Crystal record: Co2CuAg (P3m1)

Co2CuAg was built from Co2CuAl (P3m1; itself made from Al by substitution) by replacing Al by Ag.

We optimised the atoms and lattice with plane-wave PBE in VASP, keeping the symmetry. We then ran LAK (VASP) on the result. For comparison we relaxed it with the machine-learned potential PET-OMat-S.

Computing times, on virtual CPUs of a shared server
Method | k-points | One run
PBE (VASP) | 15×15×4 | 3.2 min on 1 CPU
LAK (VASP) | 15×15×4 | 8.4 min on 2 CPUs
PET-OMat-S | n/a | 1.4 s on 1 CPU
One run is the wall time to compute the 4-atom cell from scratch, at fixed geometry with those k-points, plus any analysis of its bands, orbitals and charges, which differs between methods.

The plasma energy is the unscreened one, from the bands' slopes on the Fermi surface, which was sampled on a fine grid of its own, and not on the k-mesh. It is not the plasmon's energy, which is shifted by transitions between bands. Among metals that have been measured, Drude fits to optical data mostly come within 10% of such values for simple and noble metals. They are up to about 40% lower for transition metals and their compounds, and lower still for strongly correlated ones. The mean over directions is a root mean square. Bulk Co2CuAg was computed with parallel spins. At its relaxed geometry under PBE, the lower of two antiparallel starts ends within 15 meV per magnetic atom, so the true order is left open.

{"space_group": "P3m1 (No. 156)", "abc_angstrom": [2.643, 2.643, 8.615], "angles": [90, 90, 120], "sites": [["Ag", "1a", 0, 0, 0.4975], ["Co", "1a", 0, 0, 0.0087], ["Co", "1b", 0.3333, 0.6667, 0.225], ["Cu", "1c", 0.6667, 0.3333, 0.7688]]}

At 0 K, PET-OMat-S finds no imaginary vibration in a supercell of 64 atoms. In PBE it is unstable against its elements.

Property | PBE | PET-OMat-S | LAK
Formation energy (eV/atom) | 0.209 | 0.216 | n/a
Spin moment per atom (μB) | 0.84 | n/a | 0.93
Volume per atom (Å³) | 13.03 | 12.96 | n/a
Drude plasma energy (mean over directions), in eV | 6.25 | n/a | n/a

It has no band gap in PBE, and the states at the Fermi level are mainly Co d.